Relaxed structures: In6GaP3As4

The amount of Ge in In6GaP3As4 was varied, by putting it in place of one In atom (site 3 of 6) in cells of 42 and 14 atoms. In each cell the atoms and the lattice relaxed.

In6GaP3As4 (R3m), relaxed in vdW-DF3-opt2 (Quantum ESPRESSO):
{"group": "R3m", "cell": {"a": 4.232, "c": 72.646}, "sites": [["As", "3a", 0, 0, 0.0032], ["As", "3a", 0, 0, 0.2868], ["As", "3a", 0, 0, 0.4275], ["As", "3a", 0, 0, 0.5706], ["Ga", "3a", 0, 0, 0.6802], ["In", "3a", 0, 0, 0.1073], ["In", "3a", 0, 0, 0.2504], ["In", "3a", 0, 0, 0.391], ["In", "3a", 0, 0, 0.5341], ["In", "3a", 0, 0, 0.8207], ["In", "3a", 0, 0, 0.9666], ["P", "3a", 0, 0, 0.1425], ["P", "3a", 0, 0, 0.713], ["P", "3a", 0, 0, 0.856]]}

In6GaP3As4 (R3m), relaxed in r2SCAN+D3(BJ) (our DFT code):
{"group": "R3m", "cell": {"a": 4.194, "c": 72.005}, "sites": [["As", "3a", 0, 0, 0.4293], ["As", "3a", 0, 0, 0.5726], ["As", "3a", 0, 0, 0.7132], ["As", "3a", 0, 0, 0.9968], ["Ga", "3a", 0, 0, 0.3198], ["In", "3a", 0, 0, 0.0334], ["In", "3a", 0, 0, 0.1793], ["In", "3a", 0, 0, 0.4657], ["In", "3a", 0, 0, 0.609], ["In", "3a", 0, 0, 0.7495], ["In", "3a", 0, 0, 0.8928], ["P", "3a", 0, 0, 0.1439], ["P", "3a", 0, 0, 0.2871], ["P", "3a", 0, 0, 0.8575]]}

In6GaP3As4 (R3m), relaxed in HSEsol (our DFT code):
{"group": "R3m", "cell": {"a": 4.175, "c": 71.588}, "sites": [["As", "3a", 0, 0, 0.0031], ["As", "3a", 0, 0, 0.2868], ["As", "3a", 0, 0, 0.4275], ["As", "3a", 0, 0, 0.5708], ["Ga", "3a", 0, 0, 0.6801], ["In", "3a", 0, 0, 0.1072], ["In", "3a", 0, 0, 0.2504], ["In", "3a", 0, 0, 0.391], ["In", "3a", 0, 0, 0.5343], ["In", "3a", 0, 0, 0.8207], ["In", "3a", 0, 0, 0.9665], ["P", "3a", 0, 0, 0.1425], ["P", "3a", 0, 0, 0.713], ["P", "3a", 0, 0, 0.8561]]}

Ge substituting for In (site 3 of 6) in In6GaP3As4 (R3m), 5.56% Ge, spin-polarized, relaxed in r2SCAN (our DFT code):
42
Lattice="6.3261 -3.6524 -0.0033 6.3181 3.6386 -0.0017 -2.1182 1.223 24.0255" pbc="T T T"
In 0.002 -0.001 2.414
In 4.215 -0.006 2.402
In 8.431 -0.009 2.4
As 4.219 -2.436 3.358
As 2.113 1.214 3.359
As 6.323 1.201 3.358
In 4.21 -2.431 5.985
In 2.114 1.218 5.987
In 6.32 1.199 5.985
As 2.099 -1.212 6.939
As 6.326 -1.238 6.94
As 4.227 2.432 6.941
In 2.097 -1.211 9.57
In 6.322 -1.234 9.57
In 4.222 2.433 9.572
P 4.215 -0.005 10.364
P 8.43 -0.01 10.362
P 0.002 -0.001 10.526
Ge -0.012 0.007 12.935
In 4.202 0.005 12.899
In 8.415 -0.003 12.897
P 4.291 -2.478 13.698
P 2.012 1.163 13.702
P 6.317 1.315 13.7
In 4.232 -2.443 16.276
In 2.067 1.201 16.279
In 6.312 1.248 16.277
As 2.12 -1.224 17.217
As 6.315 -1.194 17.209
As 4.183 2.419 17.211
In 2.1 -1.213 19.869
In 6.311 -1.211 19.862
In 4.196 2.431 19.864
P -0.01 0.006 20.676
P 4.206 0.001 20.686
P 8.42 -0.004 20.684
Ga -0.012 0.007 23.053
Ga 4.205 0.001 23.059
Ga 8.42 -0.003 23.057
As 4.209 -2.43 23.789
As 2.097 1.217 23.784
As 6.313 1.214 23.782

Ge substituting for In (site 3 of 6) in In6GaP3As4 (R3m), 5.56% Ge, spin-polarized, relaxed in PBEsol (our DFT code):
42
Lattice="6.2999 -3.6372 -0.0039 6.2923 3.6242 -0.002 -2.1112 1.2189 23.9368" pbc="T T T"
In 0.002 -0.001 2.404
In 4.197 -0.006 2.39
In 8.396 -0.008 2.388
As 4.2 -2.425 3.346
As 2.105 1.21 3.348
As 6.297 1.196 3.346
In 4.19 -2.419 5.963
In 2.104 1.214 5.966
In 6.293 1.195 5.964
As 2.088 -1.205 6.917
As 6.298 -1.233 6.917
As 4.209 2.423 6.919
In 2.085 -1.204 9.539
In 6.293 -1.228 9.538
In 4.202 2.426 9.54
P 4.195 -0.003 10.326
P 8.393 -0.008 10.324
P -0.001 0 10.485
In 8.381 -0.002 12.849
Ge -0.013 0.007 12.887
In 4.184 0.004 12.851
P 4.278 -2.47 13.647
P 6.29 1.312 13.649
P 2.001 1.159 13.651
In 4.219 -2.436 16.212
In 2.056 1.195 16.214
In 6.286 1.246 16.213
As 6.29 -1.185 17.146
As 4.164 2.407 17.148
As 2.115 -1.221 17.153
In 2.091 -1.207 19.794
In 6.284 -1.205 19.789
In 4.178 2.421 19.791
P -0.011 0.006 20.596
P 4.187 0.002 20.607
P 8.384 -0.003 20.605
Ga -0.013 0.008 22.969
Ga 4.186 0.001 22.975
Ga 8.384 -0.002 22.973
As 4.19 -2.419 23.699
As 2.087 1.213 23.693
As 6.285 1.21 23.691

Ge substituting for In (site 3 of 6) in In6GaP3As4 (R3m), 5.56% Ge, spin-polarized, relaxed in r2SCAN+D3(BJ) (our DFT code):
42
Lattice="6.2961 -3.635 -0.0029 6.2879 3.6209 -0.0015 -2.1071 1.2165 23.9091" pbc="T T T"
In 0.002 -0.001 2.401
In 4.195 -0.006 2.387
In 8.39 -0.009 2.386
As 4.198 -2.424 3.342
As 2.104 1.208 3.343
As 6.293 1.195 3.342
In 4.189 -2.418 5.956
In 2.104 1.212 5.958
In 6.29 1.192 5.957
As 2.088 -1.206 6.908
As 6.296 -1.233 6.909
As 4.208 2.42 6.91
In 2.086 -1.205 9.527
In 6.292 -1.23 9.527
In 4.203 2.422 9.528
P 4.196 -0.005 10.314
P 8.39 -0.01 10.313
P 0.003 -0.001 10.478
In 4.182 0.005 12.839
In 8.375 -0.003 12.838
Ge -0.012 0.007 12.875
P 4.273 -2.467 13.63
P 2.002 1.156 13.634
P 6.287 1.309 13.632
In 4.213 -2.433 16.195
In 2.058 1.194 16.198
In 6.283 1.241 16.196
As 2.112 -1.219 17.134
As 6.286 -1.188 17.126
As 4.164 2.406 17.128
In 2.092 -1.208 19.772
In 6.282 -1.206 19.766
In 4.177 2.418 19.768
P -0.009 0.005 20.575
P 4.187 0 20.586
P 8.381 -0.005 20.584
Ga -0.01 0.006 22.943
Ga 4.186 0 22.949
Ga 8.381 -0.004 22.947
As 4.191 -2.419 23.672
As 2.088 1.21 23.666
As 6.284 1.207 23.665

Ge substituting for In (site 3 of 6) in In6GaP3As4 (R3m), 16.7% Ge, relaxed in r2SCAN (our DFT code):
14
Lattice="-4.2218 0 0 2.1109 -3.6562 0 2.1109 1.2187 23.5286" pbc="T T T"
In 0 0 2.397
As 0 -2.437 3.343
In 0 -2.437 5.971
As -2.111 -1.219 6.918
In -2.111 -1.219 9.552
P 0 0 10.363
Ge 0 0 12.731
P 0 -2.437 13.209
In 0 -2.437 15.78
As 2.111 -1.219 16.714
In 2.111 -1.219 19.355
P 0 0 20.18
Ga 0 0 22.549
As 0 -2.437 23.283

Ge substituting for In (site 3 of 6) in In6GaP3As4 (R3m), 16.7% Ge, relaxed in PBEsol (our DFT code):
14
Lattice="-4.2052 0 0 2.1026 -3.6418 0 2.1026 1.2139 23.4288" pbc="T T T"
In 0 0 2.386
As 0 -2.428 3.33
In 0 -2.428 5.949
As -2.103 -1.214 6.893
In -2.103 -1.214 9.519
P 0 0 10.319
Ge 0 0 12.684
P 0 -2.428 13.149
In 0 -2.428 15.708
As 2.103 -1.214 16.64
In 2.103 -1.214 19.272
P 0 0 20.089
Ga 0 0 22.454
As 0 -2.428 23.18

Ge substituting for In (site 3 of 6) in In6GaP3As4 (R3m), 16.7% Ge, relaxed in vdW-DF3-opt2 (Quantum ESPRESSO):
14
Lattice="-4.2403 0 0 2.1201 -3.6722 0 2.1201 1.2241 23.634" pbc="T T T"
In 0 0 2.404
As 0 -2.448 3.358
In 0 -2.448 6.001
As -2.12 -1.224 6.954
In -2.12 -1.224 9.602
P 0 0 10.412
Ge 0 0 12.796
P 0 -2.448 13.268
In 0 -2.448 15.848
As 2.12 -1.224 16.788
In 2.12 -1.224 19.442
P 0 0 20.264
Ga 0 0 22.646
As 0 -2.448 23.381

Ge substituting for In (site 3 of 6) in In6GaP3As4 (R3m), 16.7% Ge, relaxed in r2SCAN+D3(BJ) (our DFT code):
14
Lattice="-4.2017 0 0 2.1008 -3.6388 0 2.1008 1.2129 23.4027" pbc="T T T"
In 0 0 2.382
As 0 -2.426 3.326
In 0 -2.426 5.941
As -2.101 -1.213 6.885
In -2.101 -1.213 9.507
P 0 0 10.31
Ge 0 0 12.668
P 0 -2.426 13.134
In 0 -2.426 15.692
As 2.101 -1.213 16.622
In 2.101 -1.213 19.25
P 0 0 20.069
Ga 0 0 22.429
As 0 -2.426 23.155

Ge substituting for In (site 3 of 6) in In6GaP3As4 (R3m), 16.7% Ge, relaxed in HSE06 (our DFT code):
14
Lattice="-4.2174 0 0 2.1087 -3.6524 0 2.1087 1.2175 23.5546" pbc="T T T"
In 0 0 2.4
As 0 -2.435 3.347
In 0 -2.435 5.974
As -2.109 -1.217 6.922
In -2.109 -1.217 9.555
P 0 0 10.365
Ge 0 0 12.73
P 0 -2.435 13.233
In 0 -2.435 15.808
As 2.109 -1.217 16.738
In 2.109 -1.217 19.385
P 0 0 20.2
Ga 0 0 22.58
As 0 -2.435 23.312
